Relaxed structures: PdAgZn2

Films of PdAgZn2 with (110) faces were cut to different thicknesses. Each has the bulk's composition, and bare surfaces. The in-plane lattice was held at the bulk's, and all atoms relaxed.

PdAgZn2 (Fm-3m), relaxed in r2SCAN+D3(BJ):
{"group": "Fm-3m", "cell": {"a": 6.123}, "sites": [["Ag", "4b", 0, 0, 0.5], ["Pd", "4a", 0, 0, 0], ["Zn", "8c", 0.25, 0.25, 0.25]]}

The (110) surface of PdAgZn2 (Fm-3m), 4.3 Å film, relaxed in r2SCAN:
8
Lattice="4.3602 0 0 0 6.1662 0 0 0 15.1669" pbc="T T F"
Ag 2.18 0 6.346
Zn 0 1.759 6.363
Zn 0 4.407 6.363
Pd 2.18 3.083 6.944
Pd 0 0 8.223
Zn 2.18 1.324 8.804
Ag 0 3.083 8.821
Zn 2.18 4.842 8.804

The (110) surface of PdAgZn2 (Fm-3m), 4.3 Å film, relaxed in PBEsol:
8
Lattice="4.333 0 0 0 6.1278 0 0 0 15.1669" pbc="T T F"
Ag 2.166 0 6.388
Zn 0 1.731 6.361
Zn 0 4.397 6.361
Pd 2.166 3.064 6.918
Pd 0 0 8.249
Zn 2.166 1.333 8.806
Ag 0 3.064 8.779
Zn 2.166 4.794 8.806

The (110) surface of PdAgZn2 (Fm-3m), 4.3 Å film, relaxed in r2SCAN+D3(BJ):
8
Lattice="4.3298 0 0 0 6.1233 0 0 0 15.1669" pbc="T T F"
Ag 2.165 0 6.349
Zn 0 1.74 6.341
Zn 0 4.383 6.341
Pd 2.165 3.062 6.934
Pd 0 0 8.233
Zn 2.165 1.322 8.825
Ag 0 3.062 8.818
Zn 2.165 4.801 8.825

The (110) surface of PdAgZn2 (Fm-3m), 6.5 Å film, relaxed in r2SCAN:
12
Lattice="4.3602 0 0 0 6.1662 0 0 0 17.3339" pbc="T T F"
Ag 2.18 0 6.435
Zn 0 1.597 6.435
Zn 0 4.569 6.435
Pd 2.18 3.083 6.679
Pd 0 0 8.667
Zn 2.18 1.469 8.667
Ag 0 3.083 8.667
Zn 2.18 4.698 8.667
Pd 2.18 3.083 10.655
Ag 2.18 0 10.899
Zn 0 1.597 10.899
Zn 0 4.569 10.899

The (110) surface of PdAgZn2 (Fm-3m), 6.5 Å film, relaxed in PBEsol:
12
Lattice="4.333 0 0 0 6.1278 0 0 0 17.3339" pbc="T T F"
Zn 0 1.583 6.441
Zn 0 4.544 6.441
Ag 2.166 0 6.467
Pd 2.166 3.064 6.683
Pd 0 0 8.667
Zn 2.166 1.466 8.667
Ag 0 3.064 8.667
Zn 2.166 4.662 8.667
Pd 2.166 3.064 10.651
Ag 2.166 0 10.867
Zn 0 1.583 10.893
Zn 0 4.544 10.893

The (110) surface of PdAgZn2 (Fm-3m), 6.5 Å film, relaxed in r2SCAN+D3(BJ):
12
Lattice="4.3298 0 0 0 6.1233 0 0 0 17.3339" pbc="T T F"
Ag 2.165 0 6.434
Zn 0 1.585 6.426
Zn 0 4.538 6.426
Pd 2.165 3.062 6.673
Pd 0 0 8.667
Zn 2.165 1.459 8.667
Ag 0 3.062 8.667
Zn 2.165 4.664 8.667
Pd 2.165 3.062 10.661
Ag 2.165 0 10.9
Zn 0 1.585 10.908
Zn 0 4.538 10.908

The (110) surface of PdAgZn2 (Fm-3m), 8.7 Å film, relaxed in r2SCAN:
16
Lattice="4.3602 0 0 0 6.1662 0 0 0 19.5008" pbc="T T F"
Ag 2.18 0 6.403
Zn 0 1.59 6.461
Zn 0 4.576 6.461
Pd 2.18 3.083 6.626
Zn 2.18 1.509 8.624
Zn 2.18 4.658 8.624
Pd 0 0 8.733
Ag 0 3.083 8.719
Ag 2.18 0 10.782
Pd 2.18 3.083 10.767
Zn 0 1.575 10.877
Zn 0 4.592 10.877
Pd 0 0 12.875
Zn 2.18 1.493 13.04
Zn 2.18 4.673 13.04
Ag 0 3.083 13.098

The (110) surface of PdAgZn2 (Fm-3m), 8.7 Å film, relaxed in PBEsol:
16
Lattice="4.333 0 0 0 6.1278 0 0 0 19.5008" pbc="T T F"
Ag 2.166 0 6.463
Zn 0 1.579 6.466
Zn 0 4.549 6.466
Pd 2.166 3.064 6.65
Pd 0 0 8.717
Zn 2.166 1.506 8.653
Ag 0 3.064 8.71
Zn 2.166 4.622 8.653
Ag 2.166 0 10.791
Zn 0 1.558 10.848
Pd 2.166 3.064 10.784
Zn 0 4.57 10.848
Pd 0 0 12.851
Zn 2.166 1.485 13.035
Ag 0 3.064 13.038
Zn 2.166 4.643 13.035

The (110) surface of PdAgZn2 (Fm-3m), 8.7 Å film, relaxed in r2SCAN+D3(BJ):
16
Lattice="4.3298 0 0 0 6.1233 0 0 0 19.5008" pbc="T T F"
Ag 2.165 0 6.413
Zn 0 1.577 6.456
Zn 0 4.546 6.456
Pd 2.165 3.062 6.628
Zn 2.165 1.499 8.632
Zn 2.165 4.624 8.632
Pd 0 0 8.731
Ag 0 3.062 8.715
Ag 2.165 0 10.785
Pd 2.165 3.062 10.77
Zn 0 1.563 10.869
Zn 0 4.561 10.869
Pd 0 0 12.872
Zn 2.165 1.484 13.045
Zn 2.165 4.639 13.045
Ag 0 3.062 13.088

The (110) surface of PdAgZn2 (Fm-3m), 10.8 Å film, relaxed in r2SCAN:
20
Lattice="4.3602 0 0 0 6.1662 0 0 0 21.6678" pbc="T T F"
Ag 2.18 0 6.432
Zn 0 1.657 6.422
Zn 0 4.509 6.422
Pd 2.18 3.083 6.692
Pd 0 0 8.559
Zn 2.18 1.499 8.682
Ag 0 3.083 8.749
Zn 2.18 4.667 8.682
Ag 2.18 0 10.834
Zn 0 1.461 10.834
Pd 2.18 3.083 10.834
Zn 0 4.705 10.834
Ag 0 3.083 12.919
Zn 2.18 1.499 12.985
Zn 2.18 4.667 12.985
Pd 0 0 13.109
Pd 2.18 3.083 14.976
Ag 2.18 0 15.236
Zn 0 1.657 15.246
Zn 0 4.509 15.246

The (110) surface of PdAgZn2 (Fm-3m), 10.8 Å film, relaxed in PBEsol:
20
Lattice="4.333 0 0 0 6.1278 0 0 0 21.6678" pbc="T T F"
Zn 0 1.632 6.44
Zn 0 4.496 6.44
Ag 2.166 0 6.477
Pd 2.166 3.064 6.706
Pd 0 0 8.583
Zn 2.166 1.494 8.698
Ag 0 3.064 8.746
Zn 2.166 4.633 8.698
Ag 2.166 0 10.834
Zn 0 1.463 10.834
Pd 2.166 3.064 10.834
Zn 0 4.664 10.834
Ag 0 3.064 12.922
Zn 2.166 1.494 12.97
Zn 2.166 4.633 12.97
Pd 0 0 13.084
Pd 2.166 3.064 14.961
Ag 2.166 0 15.191
Zn 0 1.632 15.228
Zn 0 4.496 15.228

The (110) surface of PdAgZn2 (Fm-3m), 10.8 Å film, relaxed in r2SCAN+D3(BJ):
20
Lattice="4.3298 0 0 0 6.1233 0 0 0 21.6678" pbc="T T F"
Ag 2.165 0 6.444
Zn 0 1.636 6.425
Zn 0 4.488 6.425
Pd 2.165 3.062 6.696
Pd 0 0 8.579
Zn 2.165 1.49 8.692
Ag 0 3.062 8.748
Zn 2.165 4.633 8.692
Ag 2.165 0 10.834
Zn 0 1.46 10.834
Pd 2.165 3.062 10.834
Zn 0 4.663 10.834
Ag 0 3.062 12.92
Zn 2.165 1.49 12.976
Zn 2.165 4.633 12.976
Pd 0 0 13.088
Pd 2.165 3.062 14.972
Ag 2.165 0 15.224
Zn 0 1.636 15.242
Zn 0 4.488 15.242
